Relaxed structures: MgTi4S8

The amount of Se in MgTi4S8 was varied, by putting it in place of one S atom (4-fold site) in cells of 52 and 13 atoms. In each cell the atoms and the lattice relaxed.

MgTi4S8 (R-3m), relaxed in r2SCAN+D3(BJ) (our DFT code):
{"group": "R-3m", "cell": {"a": 6.805, "c": 18.154}, "sites": [["Mg", "3a", 0, 0, 0], ["S", "6c", 0, 0, 0.2443], ["S", "18h", 0.0022, 0.5011, 0.2462], ["Ti", "3b", 0, 0, 0.5], ["Ti", "9d", 0, 0.5, 0.5]]}

MgTi4S8 (R-3m), relaxed in LDA (CP2K):
{"group": "R-3m", "cell": {"a": 6.662, "c": 18.29}, "sites": [["Mg", "3a", 0, 0, 0], ["S", "6c", 0, 0, 0.244], ["S", "18h", 0.0041, 0.502, 0.2455], ["Ti", "3b", 0, 0, 0.5], ["Ti", "9d", 0, 0.5, 0.5]]}

Se substituting for S (4-fold site) in MgTi4S8 (R-3m), 3.12% Se, relaxed in r2SCAN (our DFT code):
52
Lattice="-0.0208 -7.8983 -6.162 -6.8799 3.9721 -6.2129 6.8297 3.9671 -6.162" pbc="T T T"
S -1.772 -0.959 -16.904
S 1.659 -0.958 -16.894
S -0.056 2.014 -16.904
S -0.065 0.038 -14.048
Mg -0.048 -3.918 -12.349
Mg -3.381 1.952 -12.337
Mg 3.369 2 -12.349
S -1.75 -4.929 -10.716
S 1.684 -4.938 -10.709
S -3.462 -1.959 -10.682
S -0.029 -1.955 -10.7
S -5.173 1.006 -10.738
S -1.739 1.004 -10.716
S 1.679 1.003 -10.7
S 5.118 1.011 -10.709
S -3.457 3.977 -10.738
S -0.034 3.977 -10.682
S 3.394 3.98 -10.716
S 3.391 -1.958 -10.642
Ti -1.758 -2.952 -9.273
Ti 1.68 -2.979 -9.263
Ti 5.111 -2.951 -9.25
Ti -5.179 -2.948 -9.288
Ti -6.882 0.022 -9.298
Ti -3.48 0.018 -9.275
Ti -0.061 0.035 -9.276
Ti 3.42 0.035 -9.263
Ti -1.755 3.005 -9.275
Ti 1.678 2.999 -9.273
Ti -3.46 5.949 -9.298
Ti -0.036 5.959 -9.288
S -0.048 -3.943 -7.865
S -3.472 2.004 -7.884
S 3.391 2.013 -7.865
S -3.471 -3.937 -7.83
S 3.393 -3.948 -7.81
S -5.187 -0.968 -7.837
S -1.767 -0.965 -7.834
S 5.116 -0.965 -7.81
S -0.048 2.012 -7.834
S -1.755 4.976 -7.837
S 1.674 4.975 -7.83
Se 1.639 -0.946 -7.676
S -0.005 0.003 -4.497
Ti -1.723 -0.976 -3.101
Ti 1.704 -0.984 -3.084
Ti -3.444 1.988 -3.112
Ti -0.016 1.98 -3.101
S -1.732 1 -1.656
S -0.016 -1.972 -1.646
S 1.7 1 -1.646
Mg -0.001 0 -0.007

Se substituting for S (4-fold site) in MgTi4S8 (R-3m), 3.12% Se, relaxed in PBEsol (our DFT code):
52
Lattice="-0.0236 -7.7574 -6.1445 -6.7606 3.9032 -6.2013 6.7063 3.8991 -6.1445" pbc="T T T"
S -1.758 -0.944 -16.875
S 1.633 -0.943 -16.865
S -0.062 1.995 -16.875
S -0.072 0.042 -13.994
Mg -0.053 -3.843 -12.316
Mg -3.315 1.914 -12.305
Mg 3.302 1.967 -12.316
S 1.66 -4.852 -10.692
S -1.733 -4.847 -10.701
S -3.403 -1.922 -10.677
S -0.031 -1.905 -10.683
S -5.095 0.985 -10.729
S -1.695 0.979 -10.697
S 1.635 0.979 -10.683
S 5.032 0.989 -10.692
S -3.4 3.92 -10.729
S -0.037 3.908 -10.677
S 3.331 3.924 -10.701
S 3.326 -1.92 -10.632
Ti -5.092 -2.893 -9.268
Ti -3.421 0.02 -9.256
Ti -1.728 2.953 -9.256
Ti -0.04 5.857 -9.268
Ti -1.732 -2.899 -9.249
Ti 1.644 -2.921 -9.236
Ti 5.015 -2.896 -9.223
Ti -0.058 0.033 -9.245
Ti 3.352 0.037 -9.236
Ti 1.644 2.949 -9.249
S -3.416 -3.877 -7.8
S -0.053 -3.87 -7.823
S 3.327 -3.888 -7.776
S -5.11 -0.943 -7.809
S -1.732 -0.94 -7.802
S 5.031 -0.937 -7.776
S -3.415 1.972 -7.847
S -0.052 1.97 -7.802
S 3.325 1.981 -7.823
S -1.738 4.897 -7.809
S 1.65 4.897 -7.8
Se 1.596 -0.921 -7.629
S -0.005 0.003 -4.509
Ti -0.006 -3.878 -3.078
Ti -1.693 -0.959 -3.094
Ti 1.673 -0.966 -3.078
Ti -0.016 1.946 -3.094
Ti 3.356 1.944 -3.078
Ti -3.384 1.954 -3.107
S -0.018 -1.948 -1.63
S -1.714 0.99 -1.641
S 1.678 0.99 -1.63
Mg -0.002 0.001 -0.008

Se substituting for S (4-fold site) in MgTi4S8 (R-3m), 3.12% Se, relaxed in r2SCAN+D3(BJ) (our DFT code):
52
Lattice="-0.0193 -7.852 -6.0556 -6.8383 3.9481 -6.1031 6.7904 3.9427 -6.0556" pbc="T T T"
S -1.767 -0.959 -16.634
S 1.658 -0.958 -16.625
S -0.053 2.009 -16.634
S -0.062 0.036 -13.772
Mg -0.045 -3.897 -12.134
Mg -3.361 1.941 -12.124
Mg 3.352 1.987 -12.134
S -1.745 -4.906 -10.554
S -5.147 0.996 -10.574
S -1.719 0.992 -10.553
S -3.436 3.96 -10.574
S 3.376 3.964 -10.554
S 1.682 -4.914 -10.548
S -3.44 -1.948 -10.528
S -0.027 -1.936 -10.539
S 3.373 -1.947 -10.49
S 1.663 0.992 -10.539
S 5.097 1 -10.548
S -0.033 3.953 -10.528
Ti 1.671 -2.961 -9.104
Ti -5.146 -2.931 -9.126
Ti -1.747 -2.936 -9.112
Ti 5.082 -2.934 -9.091
Ti -6.839 0.022 -9.136
Ti -3.457 0.016 -9.114
Ti -0.058 0.034 -9.115
Ti 3.4 0.033 -9.104
Ti -5.143 2.969 -9.132
Ti -1.743 2.986 -9.114
Ti 1.669 2.98 -9.112
Ti -3.439 5.912 -9.136
Ti -0.035 5.923 -9.126
S -3.448 -3.923 -7.669
S -0.045 -3.92 -7.696
S 3.374 -3.934 -7.652
S -5.161 -0.959 -7.675
S -1.747 -0.956 -7.674
S 5.095 -0.955 -7.652
S -3.449 1.991 -7.713
S -0.045 1.991 -7.674
S 3.372 1.999 -7.696
S -1.75 4.949 -7.675
S 1.674 4.948 -7.669
Se 1.623 -0.937 -7.518
S -0.005 0.003 -4.448
Ti -3.423 1.976 -3.056
Ti -1.712 -0.971 -3.045
Ti -0.016 1.968 -3.045
S -0.015 -1.97 -1.592
S -1.729 0.998 -1.601
S 1.698 0.998 -1.592
Mg -0.001 0 -0.006

Se substituting for S (4-fold site) in MgTi4S8 (R-3m), 3.12% Se, relaxed in HSE06 (our DFT code):
52
Lattice="-0.023 -7.8378 -6.21 -6.8281 3.9422 -6.2645 6.7763 3.9388 -6.21" pbc="T T T"
S -1.758 -0.948 -17.026
S 1.639 -0.947 -17.017
S -0.058 1.997 -17.026
Ti -0.06 -1.92 -15.57
Ti 3.326 -1.92 -15.558
Ti -1.754 1.013 -15.584
Ti 1.633 1.012 -15.57
S -0.069 0.04 -14.169
Mg -0.051 -3.886 -12.443
Mg -3.351 1.935 -12.437
Mg 3.34 1.987 -12.443
S -1.74 -4.89 -10.788
S 1.668 -4.899 -10.779
S -3.439 -1.944 -10.754
S -0.031 -1.94 -10.766
S -5.134 1 -10.816
S -1.729 0.998 -10.787
S 1.664 0.997 -10.766
S 5.077 1.005 -10.779
S -3.433 3.946 -10.816
S -0.036 3.95 -10.754
S 3.365 3.952 -10.788
S 3.366 -1.943 -10.711
Ti -6.824 0.017 -9.374
Ti -3.464 0.02 -9.351
Ti -1.749 2.99 -9.351
Ti -3.427 5.902 -9.374
Ti 1.669 -2.961 -9.335
Ti -1.752 -2.933 -9.347
Ti -0.068 0.039 -9.345
Ti 3.399 0.035 -9.335
Ti 1.664 2.984 -9.347
S -3.451 1.993 -7.962
S -3.448 -3.905 -7.902
S -0.05 -3.915 -7.942
S 3.365 -3.917 -7.884
S -5.147 -0.962 -7.911
S -1.759 -0.957 -7.911
S 5.075 -0.956 -7.884
S -0.051 2.002 -7.911
S 3.365 2.001 -7.942
S -1.741 4.939 -7.911
S 1.658 4.938 -7.902
Se 1.626 -0.939 -7.751
S -0.006 0.003 -4.525
Ti -1.709 -0.966 -3.129
Ti 1.689 -0.975 -3.112
Ti -0.018 1.963 -3.129
S -0.017 -1.954 -1.676
S -1.72 0.993 -1.687
S 1.684 0.992 -1.676
Mg -0.001 0.001 -0.011

Se substituting for S (4-fold site) in MgTi4S8 (R-3m), 12.5% Se, relaxed in r2SCAN (our DFT code):
13
Lattice="-3.4504 5.9591 -0.0929 3.4356 5.9505 0 -3.5272 -1.9306 -6.2557" pbc="T T T"
Mg -6.887 3.976 -6.31
S -1.759 8.95 -4.675
S -1.756 2.991 -4.61
S -3.489 5.981 -4.604
S -0.033 5.976 -4.61
Ti -3.507 2.025 -3.195
Ti -1.775 4.992 -3.195
Ti -3.489 7.981 -3.236
Ti -1.785 10.932 -3.236
S -3.515 4.011 -1.77
S -0.076 4.011 -1.762
S -1.795 6.989 -1.77
Se 1.622 6.998 -1.558

Se substituting for S (4-fold site) in MgTi4S8 (R-3m), 12.5% Se, relaxed in PBEsol (our DFT code):
13
Lattice="-3.3869 5.8525 -0.1062 3.375 5.8456 0 -3.4763 -1.8901 -6.2459" pbc="T T T"
Mg -6.763 3.905 -6.308
S -1.715 8.785 -4.687
S -1.74 2.934 -4.62
S -3.427 5.876 -4.63
S -0.036 5.885 -4.62
Ti -3.447 1.99 -3.194
Ti -5.133 4.897 -3.248
Ti -1.748 4.907 -3.197
Ti -3.433 7.842 -3.248
S -3.464 3.934 -1.768
S -1.764 6.878 -1.768
S -0.086 3.947 -1.745
Se 1.578 6.883 -1.538

Se substituting for S (4-fold site) in MgTi4S8 (R-3m), 12.5% Se, relaxed in r2SCAN+D3(BJ) (our DFT code):
13
Lattice="-3.4309 5.9237 -0.0878 3.4146 5.9143 0 -3.5031 -1.9203 -6.1438" pbc="T T T"
Mg -6.846 3.952 -6.195
S -1.752 2.969 -4.552
S -3.469 5.945 -4.551
S -0.033 5.947 -4.552
S -1.74 8.89 -4.614
Ti -3.468 7.932 -3.175
Ti -1.774 10.866 -3.175
Ti -3.484 2.011 -3.138
Ti -1.764 4.961 -3.135
S -3.494 3.977 -1.712
S -0.073 3.985 -1.697
S -1.776 6.952 -1.712
Se 1.606 6.958 -1.502

Se substituting for S (4-fold site) in MgTi4S8 (R-3m), 12.5% Se, relaxed in HSE06 (our DFT code):
13
Lattice="-3.4198 5.9138 -0.1001 3.4116 5.9091 0 -3.5061 -1.9151 -6.3078" pbc="T T T"
Mg -6.831 3.944 -6.365
S -1.744 8.885 -4.705
S -1.743 2.972 -4.637
S -3.459 5.936 -4.636
S -0.033 5.933 -4.637
Ti -3.461 7.922 -3.27
Ti -1.768 10.854 -3.27
Ti -3.48 2.009 -3.222
Ti -1.761 4.956 -3.226
S -3.49 3.985 -1.804
S -0.078 3.984 -1.793
S -1.784 6.939 -1.804
Se 1.612 6.948 -1.586

Se substituting for S (4-fold site) in MgTi4S8 (R-3m), 12.5% Se, relaxed in LDA (CP2K):
13
Lattice="-3.3547 5.7987 -0.1077 3.3445 5.7928 0 -3.4463 -1.8721 -6.2067" pbc="T T T"
Mg -6.71 3.874 -6.28
S -1.696 8.703 -4.655
S -1.728 2.903 -4.586
S -3.394 5.821 -4.606
S -0.034 5.837 -4.586
Ti -3.415 1.972 -3.178
Ti -5.084 4.852 -3.229
Ti -1.731 4.861 -3.176
Ti -3.4 7.77 -3.229
S -3.433 3.891 -1.764
S -1.742 6.82 -1.764
S -0.085 3.911 -1.729
Se 1.556 6.825 -1.526
